Relaxed structures: Ge2SiN4

The amount of O in Ge2SiN4 was varied, by putting it in place of one N atom (site 2 of 4) in cells of 28 and 14 atoms. In each cell the atoms and the lattice relaxed.

O substituting for N (site 2 of 4) in Ge2SiN4 (P21/m), 6.25% O, relaxed in r2SCAN (VASP):
28
Lattice="0 -6.0597 0 3.9253 0 6.8649 -7.9479 3.0299 0.0561" pbc="T T T"
N -5.436 -3.802 0.148
N -5.436 -0.742 0.148
Ge -5.298 -2.272 1.133
Ge -5.44 0.757 1.208
Si -2.323 -2.272 1.631
Si -2.358 0.757 1.632
N -1.559 -3.793 2.067
N -1.559 -0.752 2.067
O 1.151 -5.302 2.203
N -3.908 -2.272 2.315
N 1.028 -2.272 2.254
N -3.958 0.757 2.299
Ge 0.152 -3.783 2.813
Ge 0.152 -0.762 2.813
Ge -4.198 -2.272 4.137
Ge -4.212 0.757 4.123
N -0.092 -3.771 4.644
N -0.092 -0.774 4.644
N -5.096 -0.76 4.656
N -5.096 2.275 4.656
N -2.491 -2.272 4.865
N -2.498 0.757 4.851
Si -1.693 -3.792 5.291
Si -1.693 -0.753 5.291
Ge 1.387 -3.788 5.735
Ge 1.387 -0.757 5.735
N 1.428 -2.272 6.769
N 1.434 0.757 6.765

O substituting for N (site 2 of 4) in Ge2SiN4 (P21/m), 6.25% O, relaxed in PBE (Quantum ESPRESSO):
28
Lattice="0 -6.1206 0 3.9614 0 6.9218 -8.0255 3.0603 0.0591" pbc="T T T"
N -5.488 -3.841 0.146
N -5.488 -0.75 0.146
Ge -5.35 -2.295 1.141
Ge -5.488 0.765 1.215
Si -2.351 -2.295 1.65
Si -2.383 0.765 1.651
N -1.578 -3.83 2.086
N -1.578 -0.76 2.086
O 1.146 -5.356 2.215
N -3.948 -2.295 2.338
N 1.042 -2.295 2.268
N -3.995 0.765 2.321
Ge 0.152 -3.815 2.833
Ge 0.152 -0.776 2.833
Ge -4.24 -2.295 4.18
Ge -4.255 0.765 4.164
N -0.094 -3.812 4.682
N -5.145 -0.768 4.703
N -0.094 -0.779 4.682
N -5.145 2.298 4.703
N -2.512 -2.295 4.906
N -2.521 0.765 4.892
Si -1.709 -3.83 5.332
Si -1.709 -0.76 5.332
Ge 1.398 -3.826 5.787
Ge 1.398 -0.764 5.787
N 1.438 -2.295 6.829
N 1.449 0.765 6.826

O substituting for N (site 2 of 4) in Ge2SiN4 (P21/m), 12.5% O, relaxed in r2SCAN (VASP):
14
Lattice="0 -3.0478 0 -3.907 0 -6.8833 7.9848 0 -0.099" pbc="T T T"
N -1.371 -0.762 -6.821
Ge -1.288 -2.286 -5.808
Si 1.702 -2.286 -5.313
N 2.465 -0.762 -4.876
O 5.181 -2.286 -4.829
N 0.106 -2.286 -4.629
Ge 4.214 -0.762 -4.141
Ge -0.176 -2.286 -2.798
N -1.074 -0.762 -2.266
N 3.958 -0.762 -2.281
N 1.544 -2.286 -2.082
Si 2.351 -0.762 -1.659
Ge 5.446 -0.762 -1.203
N 5.487 -2.286 -0.169

O substituting for N (site 2 of 4) in Ge2SiN4 (P21/m), 12.5% O, relaxed in PBE (Quantum ESPRESSO):
14
Lattice="0 -3.0744 0 -3.9571 0 -6.9463 8.0779 0 -0.0946" pbc="T T T"
N -1.395 -0.769 -6.884
Ge -1.299 -2.306 -5.861
Si 1.715 -2.306 -5.361
O 5.25 -2.306 -4.857
N 2.485 -0.769 -4.926
N 0.109 -2.306 -4.668
Ge 4.251 -0.769 -4.178
Ge -0.178 -2.306 -2.818
N -1.087 -0.769 -2.284
N 4 -0.769 -2.299
N 1.564 -2.306 -2.098
Si 2.378 -0.769 -1.673
Ge 5.505 -0.769 -1.211
N 5.547 -2.306 -0.168
